TaNbC2 (C2/m)

The starting structure is that of NbC (Fm-3m), with 1/2 of the Nb replaced by Ta in one ordered arrangement.

The geometry is from PBE (GPAW, 500 eV cutoff) under symmetry constraints. Values from the machine-learned potential PET-OMat-S follow a separate relaxation.

Computing times, on virtual CPUs of a shared server
Method | k-points | One run
PBE (GPAW) | 7×7×6 | 4.1 min on 8 CPUs
PET-OMat-S | n/a | under 1 s on 1 CPU
One run is the wall time to compute the 12-atom cell from scratch, at fixed geometry with those k-points, plus any analysis of its bands, orbitals and charges, which differs between methods.

The density of states is a broadened average over interpolated bands, and can be 20% or more from the value at the Fermi level itself. The formation energy's elemental references include diamond-cubic C.

data_TaNbC2
_symmetry_space_group_name_H-M 'C2/m'
_symmetry_Int_Tables_number 12
_cell_length_a 5.481
_cell_length_b 9.499
_cell_length_c 5.484
_cell_angle_alpha 90
_cell_angle_beta 109.47
_cell_angle_gamma 90
loop_
_atom_site_label
_atom_site_fract_x
_atom_site_fract_y
_atom_site_fract_z
C1 0.2512 0.3333 0.2488
C2 0.2466 0 0.2494
Nb1 0 0.5 0
Nb2 0 0.334 0.5
Ta1 0 0.1673 0
Ta2 0 0 0.5

At 0 K, PET-OMat-S finds no imaginary vibration in a supercell of 24 atoms.

Formation energy (eV/atom): PBE gives −0.650, PET-OMat-S gives −0.586
Volume per atom (Å³): PBE gives 11.22, PET-OMat-S gives 11.33
Bulk modulus (GPa): PET-OMat-S gives 300
Density of states within 0.4 eV of E_F (states/eV per atom): PBE gives 0.35

It has no band gap in PBE, and the states at the Fermi level are mainly Nb d and Ta d.

A sample of this composition has been made, with a cell that fits Fm-3m (Demirskyi et al., 2022).